Relaxed structures: Ag2AlGaTe4

In Ag2AlGaTe4, one Al atom in 4 was replaced by Zn or Ge. All runs used one cell of 32 atoms, in which the atoms and the lattice relaxed.

Ag2AlGaTe4 (I-4), relaxed in r2SCAN (VASP):
{"group": "I-4", "cell": {"a": 6.368, "c": 12.1}, "sites": [["Ag", "2a", 0, 0, 0], ["Ag", "2d", 0, 0.5, 0.75], ["Al", "2c", 0, 0.5, 0.25], ["Ga", "2b", 0, 0, 0.5], ["Te", "8g", 0.2298, 0.7498, 0.3745]]}

Zn substituting for Al in Ag2AlGaTe4 (I-4), 1 in 4, relaxed in r2SCAN (VASP):
{"group": "I-4", "cell": {"a": 8.945, "c": 24.433}, "sites": [["Ag", "4e", 0, 0, 0.2479], ["Ag", "4f", 0, 0.5, 0.5021], ["Ag", "8g", 0.2479, 0.7514, 0.1249], ["Al", "2a", 0, 0, 0], ["Al", "2b", 0, 0, 0.5], ["Al", "2c", 0, 0.5, 0.25], ["Ga", "8g", 0.2468, 0.7524, 0.8741], ["Te", "8g", 0.0083, 0.7401, 0.8127], ["Te", "8g", 0.0095, 0.7412, 0.3121], ["Te", "8g", 0.0097, 0.2425, 0.0613], ["Te", "8g", 0.01, 0.239, 0.5632], ["Zn", "2d", 0, 0.5, 0.75]]}

Zn substituting for Al in Ag2AlGaTe4 (I-4), 1 in 4, relaxed in PBEsol (VASP):
{"group": "I-4", "cell": {"a": 8.821, "c": 24.453}, "sites": [["Ag", "4e", 0, 0, 0.2483], ["Ag", "4f", 0, 0.5, 0.5019], ["Ag", "8g", 0.2475, 0.7506, 0.1249], ["Al", "2a", 0, 0, 0], ["Al", "2b", 0, 0, 0.5], ["Al", "2c", 0, 0.5, 0.25], ["Ga", "8g", 0.2459, 0.752, 0.874], ["Te", "8g", 0.0049, 0.7418, 0.8123], ["Te", "8g", 0.0071, 0.2421, 0.5633], ["Te", "8g", 0.0072, 0.7444, 0.3122], ["Te", "8g", 0.0074, 0.2454, 0.0615], ["Zn", "2d", 0, 0.5, 0.75]]}

Ge substituting for Al in Ag2AlGaTe4 (I-4), 1 in 4, relaxed in r2SCAN (VASP):
{"group": "I-4", "cell": {"a": 9.017, "c": 24.363}, "sites": [["Ag", "4e", 0, 0, 0.2509], ["Ag", "4f", 0, 0.5, 0.5027], ["Ag", "8g", 0.249, 0.7502, 0.6247], ["Al", "2a", 0, 0, 0], ["Al", "2b", 0, 0, 0.5], ["Al", "2c", 0, 0.5, 0.25], ["Ga", "8g", 0.2443, 0.2521, 0.1238], ["Ge", "2d", 0, 0.5, 0.75], ["Te", "8g", 0.0063, 0.2424, 0.0605], ["Te", "8g", 0.0099, 0.7388, 0.3125], ["Te", "8g", 0.0112, 0.7497, 0.8146], ["Te", "8g", 0.0124, 0.238, 0.563]]}

Ge substituting for Al in Ag2AlGaTe4 (I-4), 1 in 4, relaxed in PBEsol (VASP):
{"group": "I-4", "cell": {"a": 8.898, "c": 24.362}, "sites": [["Ag", "4e", 0, 0, 0.2512], ["Ag", "4f", 0, 0.5, 0.5021], ["Ag", "8g", 0.2491, 0.7506, 0.6248], ["Al", "2a", 0, 0, 0], ["Al", "2b", 0, 0, 0.5], ["Al", "2c", 0, 0.5, 0.25], ["Ga", "8g", 0.2451, 0.2511, 0.1239], ["Ge", "2d", 0, 0.5, 0.75], ["Te", "8g", 0.0039, 0.2451, 0.0609], ["Te", "8g", 0.0077, 0.7418, 0.3127], ["Te", "8g", 0.0078, 0.7521, 0.8143], ["Te", "8g", 0.0092, 0.2415, 0.563]]}
